Relaxed structures: TiVSi4

In TiVSi4, a fraction x of the Ti atoms was replaced by Zr. Every composition used one cell of 12 atoms with 2 of these sites, and the atoms and the lattice relaxed.

TiVSi4 (F222), relaxed in AM05 (VASP):
{"group": "F222", "cell": {"a": 4.643, "b": 8.009, "c": 8.395}, "sites": [["Si", "8f", 0, 0.1618, 0], ["Si", "8i", 0.25, 0.0865, 0.25], ["Ti", "4b", 0, 0, 0.5], ["V", "4d", 0.25, 0.25, 0.75]]}

ZrTiV2Si8 (C222), relaxed in PBEsol (Quantum ESPRESSO):
{"group": "C222", "cell": {"a": 8.167, "b": 8.509, "c": 4.738}, "sites": [["Si", "4e", 0.1665, 0, 0], ["Si", "4f", 0.1563, 0.5, 0.5], ["Si", "8l", 0.0893, 0.255, 0.2421], ["Ti", "2b", 0, 0.5, 0], ["V", "4k", 0.25, 0.25, 0.7479], ["Zr", "2d", 0, 0, 0.5]]}

ZrTiV2Si8 (C222), relaxed in AM05 (VASP):
{"group": "C222", "cell": {"a": 8.138, "b": 8.506, "c": 4.728}, "sites": [["Si", "4e", 0.1666, 0, 0], ["Si", "4f", 0.1564, 0.5, 0.5], ["Si", "8l", 0.0891, 0.255, 0.2423], ["Ti", "2b", 0, 0.5, 0], ["V", "4k", 0.25, 0.25, 0.7478], ["Zr", "2d", 0, 0, 0.5]]}

ZrTiV2Si8 (C222), relaxed in PBE (SIESTA):
{"group": "C222", "cell": {"a": 8.257, "b": 8.595, "c": 4.79}, "sites": [["Si", "4e", 0.1653, 0, 0], ["Si", "4f", 0.1556, 0.5, 0.5], ["Si", "8l", 0.0901, 0.2547, 0.2422], ["Ti", "2b", 0, 0.5, 0], ["V", "4k", 0.25, 0.25, 0.748], ["Zr", "2d", 0, 0, 0.5]]}

ZrVSi4 (F222), relaxed in r2SCAN (VASP):
{"group": "F222", "cell": {"a": 4.847, "b": 8.379, "c": 8.639}, "sites": [["Si", "8f", 0, 0.1574, 0], ["Si", "8i", 0.25, 0.0961, 0.25], ["V", "4d", 0.25, 0.25, 0.75], ["Zr", "4b", 0, 0, 0.5]]}

ZrVSi4 (F222), relaxed in AM05 (VASP):
{"group": "F222", "cell": {"a": 4.813, "b": 8.262, "c": 8.619}, "sites": [["Si", "8f", 0, 0.1594, 0], ["Si", "8i", 0.25, 0.0928, 0.25], ["V", "4d", 0.25, 0.25, 0.75], ["Zr", "4b", 0, 0, 0.5]]}

ZrVSi4 (F222), relaxed in PBE (SIESTA):
{"group": "F222", "cell": {"a": 4.876, "b": 8.384, "c": 8.706}, "sites": [["Si", "8f", 0, 0.1583, 0], ["Si", "8i", 0.25, 0.094, 0.25], ["V", "4d", 0.25, 0.25, 0.75], ["Zr", "4b", 0, 0, 0.5]]}
